Relaxed structures: InAlS3

In InAlS3, one S atom in 18 was replaced by Cl or I. All runs used one cell of 30 atoms, in which the atoms and the lattice relaxed.

Cl substituting for S in InAlS3 (R-3), 1 in 18, spin-polarized, relaxed in PBE (GPAW):
30
Lattice="-6.3618 -0.0104 0.0394 3.1718 -5.5114 -0.067 -0.107 0.1483 17.5263" pbc="T T T"
In -3.163 -1.899 0.484
S 1.094 -5.324 1.441
S -1.905 -3.904 1.47
S 0.847 -1.994 1.456
Al 0.027 -0.085 2.699
Al 0.01 -3.723 2.961
S 2.105 -3.987 4.143
S -1.179 -5.441 4.207
S -0.766 -1.823 4.22
In -3.114 -1.975 5.138
In -3.043 -5.41 6.252
S -2.173 -3.153 7.421
Cl 0.697 -5.325 7.453
S -5.121 -1.925 7.464
Al -0.136 -3.399 8.678
Al -3.362 -1.717 9.037
S -0.981 -5.23 10.119
S 1.77 -3.38 10.197
S -1.242 -1.895 10.194
In 3.07 -5.365 11.187
In -0.123 -3.552 12.221
S -2.462 -3.668 13.237
S -5.405 -1.472 13.273
S -2.028 -0.022 13.271
Al -3.29 -1.726 14.451
Al -0.109 0.111 14.801
S -4.118 -3.469 15.969
S -1.371 -1.604 15.972
S -4.357 -0.157 16.001
In -0.095 -3.591 16.959

I substituting for S in InAlS3 (R-3), 1 in 18, relaxed in PBE (GPAW) (doubtful):
30
Lattice="-6.3649 0.0088 0.1746 3.1903 -5.584 -0.1883 -0.4724 0.3161 17.824" pbc="T T T"
In -3.067 -1.953 0.496
S 1.211 -5.45 1.36
S 0.969 -2.086 1.398
S -1.786 -3.986 1.453
Al -6.21 -0.154 2.814
Al 0.163 -3.835 2.898
S -4.051 -4.077 4.205
S -0.559 -1.914 4.208
S -4.227 -0.012 4.322
In -2.868 -2.015 5.155
In -2.839 -5.451 6.181
I 0.713 -5.329 7.386
S -2.408 -3.255 7.395
S -5.42 -1.799 7.837
Al -0.571 -3.145 8.887
Al -3.883 -1.426 9.535
S -1.421 -5.011 10.284
S 1.303 -3.181 10.428
S -1.739 -1.765 10.44
In 2.631 -5.258 11.336
In -0.524 -3.418 12.505
S -2.86 -3.527 13.542
S -2.44 0.137 13.599
S -5.798 -1.303 13.668
Al -3.663 -1.589 14.787
Al 2.719 -5.312 14.883
S -4.444 -3.363 16.31
S -1.703 -1.475 16.267
S -4.696 -0.009 16.373
In -0.41 -3.501 17.186
